Relaxed structures: CoPt5Ni4

The amount of Zn in CoPt5Ni4 was varied, by putting it in place of one Pt atom (site 2 of 3) in cells of 20 and 10 atoms. In each cell the atoms and the lattice relaxed.

CoPt5Ni4 (P4/mmm), spin-polarized, relaxed in HSE06 (doubtful):
{"group": "P4/mmm", "cell": {"a": 2.749, "c": 18.136}, "sites": [["Co", "1d", 0.5, 0.5, 0.5], ["Ni", "2h", 0.5, 0.5, 0.0994], ["Ni", "2h", 0.5, 0.5, 0.298], ["Pt", "1a", 0, 0, 0], ["Pt", "2g", 0, 0, 0.1988], ["Pt", "2g", 0, 0, 0.3967]]}

Zn substituting for Pt (site 2 of 3) in CoPt5Ni4 (P4/mmm), 10% Zn, spin-polarized, relaxed in PBEsol:
{"group": "I4/mmm", "cell": {"a": 3.766, "c": 35.951}, "sites": [["Co", "4d", 0, 0.5, 0.25], ["Ni", "8g", 0, 0.5, 0.0491], ["Ni", "8g", 0, 0.5, 0.1489], ["Pt", "2b", 0, 0, 0.5], ["Pt", "4e", 0, 0, 0.0992], ["Pt", "4e", 0, 0, 0.1996], ["Pt", "4e", 0, 0, 0.3002], ["Pt", "4e", 0, 0, 0.4015], ["Zn", "2a", 0, 0, 0]]}

Zn substituting for Pt (site 2 of 3) in CoPt5Ni4 (P4/mmm), 20% Zn, spin-polarized, relaxed in PBEsol:
10
Lattice="2.6706 0 0 0 2.6706 0 0 0 17.6359" pbc="T T T"
Zn 0 0 0
Ni 1.335 1.335 1.611
Pt 0 0 3.406
Ni 1.335 1.335 5.2
Pt 0 0 7.015
Co 1.335 1.335 8.818
Pt 0 0 10.621
Ni 1.335 1.335 12.436
Pt 0 0 14.23
Ni 1.335 1.335 16.025

Zn substituting for Pt (site 2 of 3) in CoPt5Ni4 (P4/mmm), 20% Zn, spin-polarized, relaxed in HSE06 (doubtful):
10
Lattice="2.7882 0 0 0 2.7882 0 0 0 17.4712" pbc="T T T"
Zn 0 0 0
Ni 1.394 1.394 1.666
Pt 0 0 3.388
Ni 1.394 1.394 5.147
Pt 0 0 6.899
Co 1.394 1.394 8.736
Pt 0 0 10.572
Ni 1.394 1.394 12.324
Pt 0 0 14.084
Ni 1.394 1.394 15.805
